Relaxed structures: SrMn2As2

One point defect at a time was put into SrMn2As2: Mn vacancy; As vacancy; Mn-on-As antisite. The perfect cell has 30 atoms. Its lattice was held, and the atoms relaxed.

A neutral Mn vacancy in SrMn2As2 (P-3m1), 30-atom cell, spin-polarized, not the ground state, relaxed in PBEsol (VASP):
{"group": "P31m", "cell": {"a": 6.839, "c": 14.523}, "sites": [["As", "1a", 0, 0, 0.3508], ["As", "1a", 0, 0, 0.8583], ["As", "2b", "1/3", "2/3", 0.3594], ["As", "2b", "1/3", "2/3", 0.8587], ["As", "3c", 0, 0.6515, 0.1427], ["As", "3c", 0, 0.6647, 0.6422], ["Mn", "1a", 0, 0, 0.695], ["Mn", "2b", "1/3", "2/3", 0.196], ["Mn", "2b", "1/3", "2/3", 0.6958], ["Mn", "3c", 0, 0.6608, 0.3038], ["Mn", "3c", 0, 0.6659, 0.8048], ["Sr", "3c", 0, 0.3283, 0.4998], ["Sr", "3c", 0, 0.3295, 0.0004]]}

A neutral Mn-on-As antisite in SrMn2As2 (P-3m1), 30-atom cell, spin-polarized, not the ground state, relaxed in PBEsol (VASP) (doubtful):
{"group": "P31m", "cell": {"a": 6.839, "c": 14.523}, "sites": [["As", "1a", 0, 0, 0.8582], ["As", "2b", "1/3", "2/3", 0.357], ["As", "2b", "1/3", "2/3", 0.8589], ["As", "3c", 0, 0.6575, 0.1425], ["As", "3c", 0, 0.6659, 0.6428], ["Mn", "1a", 0, 0, 0.1922], ["Mn", "1a", 0, 0, 0.3425], ["Mn", "1a", 0, 0, 0.6957], ["Mn", "2b", "1/3", "2/3", 0.1968], ["Mn", "2b", "1/3", "2/3", 0.6965], ["Mn", "3c", 0, 0.6664, 0.8056], ["Mn", "3c", 0, 0.6812, 0.3069], ["Sr", "3c", 0, 0.3322, 0.0003], ["Sr", "3c", 0, 0.3328, 0.4994]]}
